Cd3Be3Se5Te (P3m1)

This crystal was modelled from Cd3Zn3Se5Te (P3m1; itself made from CdSe by substitution) by replacing Zn by Be.

Structure relaxed by r2SCAN in our DFT code. Also run on that structure: G0W0@HSE06 (VASP) and r2SCAN+SOC (our DFT code). Relaxed separately: PBEsol (our DFT code).

Computing times, on virtual CPUs of a shared AMD EPYC server
Method | k-points | One run
r2SCAN (our DFT code) | 9×9×2 | 2.1 min on 1 CPU
r2SCAN (GPAW) | 9×9×2 | not given
PBEsol (our DFT code) | 9×9×2 | 91 s on 1 CPU
r2SCAN+SOC (our DFT code) | 9×9×2 | 91 s on 4 CPUs
TASK (VASP) | 9×9×2 | not given
HSE06 (our DFT code) | 5×5×1 | 63 s on 2 CPUs
G0W0@HSE06 (VASP) | 3×3×1 | not given
evGW0@r2SCAN (VASP) | 3×3×1 | not given
One run is the wall time to compute the 12-atom cell from scratch, at fixed geometry with those k-points, plus any analysis of its bands, orbitals and charges, which differs between methods.

The G0W0@HSE06 gap is rough, as its basis and k-mesh aren't fully converged.

Property | Method and value
Band gap (eV) | r2SCAN gives 1.55, G0W0@HSE06 gives 2.37, PBEsol gives 1.05, r2SCAN+SOC gives 1.35
Formation energy (eV/atom) | r2SCAN gives −0.678, PBEsol gives −0.523
Volume per atom (Å³) | r2SCAN gives 23.72, PBEsol gives 23.11
Harmonic-mean electron mass (m_e) | r2SCAN gives 0.176, PBEsol gives 0.136
Harmonic-mean hole mass (m_e) | r2SCAN gives 0.40, PBEsol gives 0.33

In r2SCAN the gap is direct; the valence edge is mainly Se p and Te p; the conduction edge is mainly Cd s and Se s. The self-consistent evGW0@r2SCAN in the program VASP gives a band gap of 2.28 eV.

At 0 K, the machine-learned potential PET-MAD-S 1.6 finds no imaginary vibration in a supercell of 48 atoms.

The crystal is trigonal (P3m1). Its primitive cell in extended XYZ format, in Å:
12
Lattice="4.0195 0 0 -2.0097 3.481 0 0 0 20.3401" pbc="T T T"
Be 2.01 1.16 3.602
Be 0 2.321 6.498
Be 2.01 1.16 17.262
Se 2.01 1.16 5.823
Se 0 2.321 2.924
Se 2.01 1.16 12.463
Se 0 2.321 8.699
Se 2.01 1.16 19.472
Cd 2.01 1.16 9.863
Cd 0 2.321 13.647
Cd 0 2.321 0.306
Te 0 2.321 16.432